Relaxed structures: Hf3Nb3CrN7

Biaxial strain was applied to Hf3Nb3CrN7 in the (010) plane. Positive strain is tensile. Indices refer to the conventional cell of the ordered crystal (Cm). The atoms and the rest of the lattice relaxed, so that the only stress is the imposed one.

Hf3Nb3CrN7 (Cm), relaxed in SCAN (VASP):
{"group": "Cm", "cell": {"a": 10.412, "b": 3.158, "c": 9.388, "beta": 95.01}, "sites": [["Cr", "2a", 0.3265, 0.5, 0.6422], ["Hf", "2a", 0.08, 0, 0.7728], ["Hf", "2a", 0.3565, 0, 0.9276], ["Hf", "2a", 0.4274, 0.5, 0.2176], ["N", "2a", 0.0553, 0.5, 0.295], ["N", "2a", 0.1359, 0, 0.5658], ["N", "2a", 0.2188, 0.5, 0.8478], ["N", "2a", 0.2955, 0, 0.1398], ["N", "2a", 0.3445, 0.5, 0.4294], ["N", "2a", 0.4329, 0, 0.7239], ["N", "2a", 0.4968, 0.5, 0.9984], ["Nb", "2a", 0.1463, 0.5, 0.0865], ["Nb", "2a", 0.2025, 0, 0.3429], ["Nb", "2a", 0.481, 0, 0.5102]]}

Hf3Nb3CrN7 (Cm), -1.5% biaxial strain in the (010) plane, relaxed in LDA (VASP):
{"group": "Cm", "cell": {"a": 10.082, "b": 3.15, "c": 9.117, "beta": 94.96}, "sites": [["Cr", "2a", 0.3194, 0.5, 0.6478], ["Hf", "2a", 0.0748, 0, 0.7749], ["Hf", "2a", 0.3554, 0, 0.9269], ["Hf", "2a", 0.4281, 0.5, 0.2173], ["N", "2a", 0.0007, 0, 0.9989], ["N", "2a", 0.0635, 0.5, 0.2927], ["N", "2a", 0.1395, 0, 0.5642], ["N", "2a", 0.2152, 0.5, 0.8456], ["N", "2a", 0.2926, 0, 0.1432], ["N", "2a", 0.3445, 0.5, 0.4357], ["N", "2a", 0.4253, 0, 0.7155], ["Nb", "2a", 0.1481, 0.5, 0.0819], ["Nb", "2a", 0.2073, 0, 0.3509], ["Nb", "2a", 0.4855, 0, 0.5044]]}

Hf3Nb3CrN7 (Cm), -0.75% biaxial strain in the (010) plane, relaxed in LDA (VASP):
{"group": "Cm", "cell": {"a": 10.159, "b": 3.133, "c": 9.187, "beta": 94.96}, "sites": [["Cr", "2a", 0.3206, 0.5, 0.6468], ["Hf", "2a", 0.0759, 0, 0.7745], ["Hf", "2a", 0.3556, 0, 0.9272], ["Hf", "2a", 0.428, 0.5, 0.2173], ["N", "2a", 0.0007, 0, 0.9991], ["N", "2a", 0.0628, 0.5, 0.2933], ["N", "2a", 0.1382, 0, 0.5636], ["N", "2a", 0.2157, 0.5, 0.8462], ["N", "2a", 0.2925, 0, 0.1428], ["N", "2a", 0.3443, 0.5, 0.4351], ["N", "2a", 0.4261, 0, 0.7162], ["Nb", "2a", 0.1478, 0.5, 0.0827], ["Nb", "2a", 0.2069, 0, 0.3499], ["Nb", "2a", 0.4849, 0, 0.5052]]}

Hf3Nb3CrN7 (Cm), +0.75% biaxial strain in the (010) plane, relaxed in LDA (VASP):
{"group": "Cm", "cell": {"a": 10.312, "b": 3.1, "c": 9.325, "beta": 94.96}, "sites": [["Cr", "2a", 0.3231, 0.5, 0.6446], ["Hf", "2a", 0.0783, 0, 0.7737], ["Hf", "2a", 0.3563, 0, 0.9278], ["Hf", "2a", 0.4277, 0.5, 0.2177], ["N", "2a", 0.0007, 0, 0.9997], ["N", "2a", 0.0616, 0.5, 0.2945], ["N", "2a", 0.1355, 0, 0.5625], ["N", "2a", 0.2167, 0.5, 0.8476], ["N", "2a", 0.2921, 0, 0.1417], ["N", "2a", 0.3439, 0.5, 0.4339], ["N", "2a", 0.4278, 0, 0.7175], ["Nb", "2a", 0.1468, 0.5, 0.0843], ["Nb", "2a", 0.2059, 0, 0.3479], ["Nb", "2a", 0.4838, 0, 0.5066]]}

Hf3Nb3CrN7 (Cm), +1.5% biaxial strain in the (010) plane, relaxed in LDA (VASP):
{"group": "Cm", "cell": {"a": 10.389, "b": 3.083, "c": 9.395, "beta": 94.96}, "sites": [["Cr", "2a", 0.3244, 0.5, 0.6434], ["Hf", "2a", 0.0795, 0, 0.7731], ["Hf", "2a", 0.3566, 0, 0.9279], ["Hf", "2a", 0.4275, 0.5, 0.2178], ["N", "2a", 0.0007, 0, 0.0001], ["N", "2a", 0.0609, 0.5, 0.2951], ["N", "2a", 0.1341, 0, 0.5621], ["N", "2a", 0.2171, 0.5, 0.8485], ["N", "2a", 0.2918, 0, 0.1411], ["N", "2a", 0.3437, 0.5, 0.4334], ["N", "2a", 0.4287, 0, 0.718], ["Nb", "2a", 0.1463, 0.5, 0.0852], ["Nb", "2a", 0.2055, 0, 0.3468], ["Nb", "2a", 0.4832, 0, 0.5073]]}

Hf3Nb3CrN7 (Cm), +1.5% biaxial strain in the (010) plane, relaxed in SCAN (VASP):
{"group": "Cm", "cell": {"a": 10.568, "b": 3.128, "c": 9.53, "beta": 95.0}, "sites": [["Cr", "2a", 0.3287, 0.5, 0.6398], ["Hf", "2a", 0.083, 0, 0.7711], ["Hf", "2a", 0.3572, 0, 0.9279], ["Hf", "2a", 0.4268, 0.5, 0.2181], ["N", "2a", 0.0543, 0.5, 0.2957], ["N", "2a", 0.1336, 0, 0.5659], ["N", "2a", 0.2196, 0.5, 0.8491], ["N", "2a", 0.2951, 0, 0.1386], ["N", "2a", 0.344, 0.5, 0.4285], ["N", "2a", 0.4345, 0, 0.7246], ["N", "2a", 0.4966, 0.5, 0.0001], ["Nb", "2a", 0.1455, 0.5, 0.0885], ["Nb", "2a", 0.2014, 0, 0.341], ["Nb", "2a", 0.4796, 0, 0.511]]}

Hf3Nb3CrN7 (Cm), +1.5% biaxial strain in the (010) plane, other dimensions held, relaxed in LDA (VASP):
{"group": "Cm", "cell": {"a": 10.389, "b": 3.116, "c": 9.395, "beta": 94.96}, "sites": [["Cr", "2a", 0.3257, 0.5, 0.6444], ["Hf", "2a", 0.0797, 0, 0.7728], ["Hf", "2a", 0.357, 0, 0.928], ["Hf", "2a", 0.4271, 0.5, 0.218], ["N", "2a", 0.0007, 0, 0.0003], ["N", "2a", 0.0606, 0.5, 0.2944], ["N", "2a", 0.1324, 0, 0.5613], ["N", "2a", 0.2176, 0.5, 0.848], ["N", "2a", 0.292, 0, 0.1414], ["N", "2a", 0.3433, 0.5, 0.434], ["N", "2a", 0.4293, 0, 0.7181], ["Nb", "2a", 0.1468, 0.5, 0.0853], ["Nb", "2a", 0.2051, 0, 0.347], ["Nb", "2a", 0.4828, 0, 0.5071]]}
